Relaxed structures: NbTi5C6

One point defect at a time was put into NbTi5C6: C vacancy (site 1 of 4); C vacancy (site 2 of 4); Nb-on-Ti antisite (site 2 of 3). The perfect cell has 24 atoms. Its lattice was held, and the atoms relaxed.

NbTi5C6 (P2/m), relaxed in r2SCAN:
{"group": "P2/m", "cell": {"a": 5.333, "b": 3.083, "c": 7.539, "beta": 90.04}, "sites": [["C", "1f", 0, 0.5, 0.5], ["C", "1g", 0.5, 0, 0.5], ["C", "2m", 0.1642, 0, 0.8316], ["C", "2n", 0.3305, 0.5, 0.1697], ["Nb", "1d", 0.5, 0, 0], ["Ti", "1b", 0, 0.5, 0], ["Ti", "2m", 0.1656, 0, 0.3351], ["Ti", "2n", 0.3321, 0.5, 0.6636]]}

NbTi5C6 (P2/m), relaxed in PBEsol:
{"group": "P2/m", "cell": {"a": 5.291, "b": 3.06, "c": 7.481, "beta": 90.01}, "sites": [["C", "1f", 0, 0.5, 0.5], ["C", "1g", 0.5, 0, 0.5], ["C", "2m", 0.1638, 0, 0.8314], ["C", "2n", 0.3301, 0.5, 0.1703], ["Nb", "1d", 0.5, 0, 0], ["Ti", "1b", 0, 0.5, 0], ["Ti", "2m", 0.1657, 0, 0.3353], ["Ti", "2n", 0.3323, 0.5, 0.6639]]}

NbTi5C6 (P2/m), relaxed in r2SCAN+SOC:
{"group": "P2/m", "cell": {"a": 5.333, "b": 3.083, "c": 7.539, "beta": 90.04}, "sites": [["C", "1f", 0, 0.5, 0.5], ["C", "1g", 0.5, 0, 0.5], ["C", "2m", 0.1642, 0, 0.8316], ["C", "2n", 0.3305, 0.5, 0.1697], ["Nb", "1d", 0.5, 0, 0], ["Ti", "1b", 0, 0.5, 0], ["Ti", "2m", 0.1656, 0, 0.3351], ["Ti", "2n", 0.3321, 0.5, 0.6636]]}

A neutral C vacancy (site 1 of 4) in NbTi5C6 (P2/m), 24-atom cell, relaxed in r2SCAN:
{"group": "C2/m", "cell": {"a": 10.667, "b": 6.167, "c": 9.232, "beta": 125.25}, "sites": [["C", "2d", 0, 0.5, 0.5], ["C", "4f", 0.25, 0.25, 0.5], ["C", "4i", 0.1676, 0, 0.1718], ["C", "4i", 0.1679, 0.5, 0.1698], ["C", "8j", 0.0799, 0.2482, 0.8283], ["Nb", "4i", 0.2476, 0, 0.9932], ["Ti", "4g", 0, 0.253, 0], ["Ti", "4i", 0.0855, 0.5, 0.3373], ["Ti", "4i", 0.0872, 0, 0.3285], ["Ti", "8j", 0.1723, 0.2597, 0.6703]]}

A neutral C vacancy (site 1 of 4) in NbTi5C6 (P2/m), 24-atom cell, relaxed in PBEsol:
{"group": "C2/m", "cell": {"a": 10.582, "b": 6.12, "c": 9.162, "beta": 125.26}, "sites": [["C", "2d", 0, 0.5, 0.5], ["C", "4f", 0.25, 0.25, 0.5], ["C", "4i", 0.1673, 0, 0.1713], ["C", "4i", 0.1678, 0.5, 0.1703], ["C", "8j", 0.0794, 0.2486, 0.8278], ["Nb", "4i", 0.2479, 0, 0.9941], ["Ti", "4g", 0, 0.2527, 0], ["Ti", "4i", 0.0855, 0.5, 0.3373], ["Ti", "4i", 0.0871, 0, 0.329], ["Ti", "8j", 0.1721, 0.2591, 0.6703]]}

A neutral C vacancy (site 1 of 4) in NbTi5C6 (P2/m), 24-atom cell, relaxed in r2SCAN+SOC:
{"group": "C2/m", "cell": {"a": 10.666, "b": 6.166, "c": 9.232, "beta": 125.25}, "sites": [["C", "2d", 0, 0.5, 0.5], ["C", "4f", 0.25, 0.25, 0.5], ["C", "4i", 0.1677, 0, 0.1718], ["C", "4i", 0.1679, 0.5, 0.1698], ["C", "8j", 0.0799, 0.2482, 0.8282], ["Nb", "4i", 0.2476, 0, 0.9932], ["Ti", "4g", 0, 0.253, 0], ["Ti", "4i", 0.0855, 0.5, 0.3373], ["Ti", "4i", 0.0872, 0, 0.3285], ["Ti", "8j", 0.1723, 0.2597, 0.6704]]}

A neutral C vacancy (site 2 of 4) in NbTi5C6 (P2/m), 24-atom cell, relaxed in r2SCAN:
{"group": "C2/m", "cell": {"a": 10.667, "b": 6.167, "c": 9.232, "beta": 125.25}, "sites": [["C", "2d", 0, 0.5, 0.5], ["C", "4f", 0.25, 0.25, 0.5], ["C", "4i", 0.1711, 0, 0.1731], ["C", "4i", 0.1721, 0.5, 0.1719], ["C", "8j", 0.083, 0.2475, 0.8297], ["Nb", "4g", 0, 0.2534, 0], ["Ti", "4i", 0.0849, 0.5, 0.3386], ["Ti", "4i", 0.0864, 0, 0.3298], ["Ti", "4i", 0.2473, 0, 0.9941], ["Ti", "8j", 0.1721, 0.2593, 0.6721]]}

A neutral C vacancy (site 2 of 4) in NbTi5C6 (P2/m), 24-atom cell, relaxed in PBEsol:
{"group": "C2/m", "cell": {"a": 10.582, "b": 6.12, "c": 9.162, "beta": 125.26}, "sites": [["C", "2d", 0, 0.5, 0.5], ["C", "4f", 0.25, 0.25, 0.5], ["C", "4i", 0.1712, 0, 0.173], ["C", "4i", 0.1725, 0.5, 0.1725], ["C", "8j", 0.0831, 0.2479, 0.8296], ["Nb", "4g", 0, 0.2529, 0], ["Ti", "4i", 0.0848, 0.5, 0.338], ["Ti", "4i", 0.0862, 0, 0.33], ["Ti", "4i", 0.2476, 0, 0.9947], ["Ti", "8j", 0.1716, 0.2589, 0.6713]]}

A neutral C vacancy (site 2 of 4) in NbTi5C6 (P2/m), 24-atom cell, relaxed in r2SCAN+SOC:
{"group": "C2/m", "cell": {"a": 10.666, "b": 6.166, "c": 9.232, "beta": 125.25}, "sites": [["C", "2d", 0, 0.5, 0.5], ["C", "4f", 0.25, 0.25, 0.5], ["C", "4i", 0.1711, 0, 0.1731], ["C", "4i", 0.1721, 0.5, 0.1719], ["C", "8j", 0.083, 0.2475, 0.8297], ["Nb", "4g", 0, 0.2534, 0], ["Ti", "4i", 0.0849, 0.5, 0.3386], ["Ti", "4i", 0.0864, 0, 0.3298], ["Ti", "4i", 0.2473, 0, 0.9941], ["Ti", "8j", 0.1721, 0.2593, 0.6721]]}

A neutral Nb-on-Ti antisite (site 2 of 3) in NbTi5C6 (P2/m), 24-atom cell, relaxed in r2SCAN:
24
Lattice="-5.3333 3.0833 0.0017 5.3333 3.0833 -0.0017 0.0024 -3.0833 -7.5391" pbc="T T T"
Nb -2.659 0.004 -7.525
Nb 2.674 -0.004 -7.527
Ti -0.002 1.542 -7.527
C -0.873 0.005 -6.269
C -3.566 1.542 -6.254
C 1.762 1.542 -6.262
C -0.873 3.079 -6.269
Ti 0.881 0.005 -5.028
Ti -1.761 1.542 -5.014
Ti 3.564 1.542 -5.003
Ti 0.881 3.078 -5.028
C 2.674 0.013 -3.781
C 0.001 1.542 -3.771
C 5.319 1.542 -3.785
C 2.674 3.07 -3.781
Ti -0.883 0.002 -2.523
Nb -3.563 1.542 -2.538
Ti 1.77 1.542 -2.537
Ti -0.883 3.081 -2.523
C 0.867 0.014 -1.26
C -1.743 1.542 -1.267
C 3.57 1.542 -1.278
C 0.867 3.07 -1.26
Ti 0 1.542 -0.002

A neutral Nb-on-Ti antisite (site 2 of 3) in NbTi5C6 (P2/m), 24-atom cell, relaxed in PBEsol:
24
Lattice="-5.2911 3.0601 0.0006 5.2911 3.0601 -0.0006 0.0008 -3.0601 -7.4806" pbc="T T T"
Ti 0.001 -1.53 -7.479
Nb -2.641 0.003 -7.469
Nb 2.651 -0.003 -7.469
Ti -0.003 1.53 -7.469
C -0.865 0.004 -6.219
C -3.541 1.53 -6.202
C 1.745 1.53 -6.21
C -0.865 3.056 -6.219
Ti 0.874 0.005 -4.985
Ti -1.751 1.53 -4.977
Ti 3.534 1.53 -4.969
Ti 0.874 3.056 -4.985
C 2.653 0.015 -3.754
C 5.274 1.53 -3.756
C 2.653 3.046 -3.754
C 0 1.53 -3.741
Ti -0.877 0.001 -2.506
Nb -3.534 1.53 -2.516
Ti 1.757 1.53 -2.514
Ti -0.877 3.059 -2.506
C -1.726 1.53 -1.26
C 3.544 1.53 -1.272
C 0.857 0.015 -1.249
C 0.857 3.045 -1.249

A neutral Nb-on-Ti antisite (site 2 of 3) in NbTi5C6 (P2/m), 24-atom cell, relaxed in r2SCAN+SOC:
24
Lattice="-5.3332 3.0831 0.0016 5.3332 3.0831 -0.0016 0.0023 -3.0831 -7.5392" pbc="T T T"
Nb -2.659 0.004 -7.525
Nb 2.674 -0.004 -7.527
Ti -0.002 1.542 -7.527
C -0.873 0.005 -6.269
C -3.566 1.542 -6.255
C 1.762 1.542 -6.262
C -0.873 3.078 -6.269
Ti 0.881 0.005 -5.028
Ti -1.761 1.542 -5.014
Ti 3.564 1.542 -5.003
Ti 0.881 3.078 -5.028
C 2.674 0.013 -3.781
C 0.001 1.542 -3.771
C 5.319 1.542 -3.785
C 2.674 3.07 -3.781
Ti -0.883 0.002 -2.523
Nb -3.563 1.542 -2.538
Ti 1.77 1.542 -2.537
Ti -0.883 3.081 -2.523
C 0.867 0.014 -1.26
C -1.743 1.542 -1.267
C 3.57 1.542 -1.278
C 0.867 3.069 -1.26
Ti 0 1.542 -0.002
